Relaxed structures: Bi5As4Te

In Bi5As4Te, every Te atom was replaced by S or Se. Each began in the structure of Bi5As4Te, and the atoms and the lattice relaxed within its symmetry.

Bi5As4S (Immm), unstable to distortion according to a learned potential, relaxed in PBEsol (VASP):
{"group": "Immm", "cell": {"a": 4.27, "b": 5.942, "c": 20.518}, "sites": [["As", "4j", 0, 0.5, 0.1982], ["As", "4j", 0, 0.5, 0.4004], ["Bi", "2a", 0, 0, 0], ["Bi", "4i", 0, 0, 0.1988], ["Bi", "4i", 0, 0, 0.3988], ["S", "2d", 0, 0.5, 0]]}

Bi5As4Se (Immm), unstable to distortion according to a learned potential, relaxed in PBEsol (VASP):
{"group": "Immm", "cell": {"a": 4.103, "b": 5.962, "c": 21.728}, "sites": [["As", "4j", 0, 0.5, 0.2007], ["As", "4j", 0, 0.5, 0.4007], ["Bi", "2a", 0, 0, 0], ["Bi", "4i", 0, 0, 0.1965], ["Bi", "4i", 0, 0, 0.3934], ["Se", "2d", 0, 0.5, 0]]}

Bi5As4Se (Immm), held on the lattice of Bi5As4Te, relaxed in r2SCAN (VASP):
{"group": "Immm", "cell": {"a": 4.17, "b": 6.069, "c": 22.409}, "sites": [["As", "4j", 0, 0.5, 0.1986], ["As", "4j", 0, 0.5, 0.3999], ["Bi", "2a", 0, 0, 0], ["Bi", "4i", 0, 0, 0.1939], ["Bi", "4i", 0, 0, 0.3912], ["Se", "2d", 0, 0.5, 0]]}

Bi5As4Se (Immm), held on the lattice of Bi5As4Te, relaxed in PBEsol (VASP):
{"group": "Immm", "cell": {"a": 4.129, "b": 6.025, "c": 22.145}, "sites": [["As", "4j", 0, 0.5, 0.2001], ["As", "4j", 0, 0.5, 0.4005], ["Bi", "2a", 0, 0, 0], ["Bi", "4i", 0, 0, 0.1957], ["Bi", "4i", 0, 0, 0.3927], ["Se", "2d", 0, 0.5, 0]]}
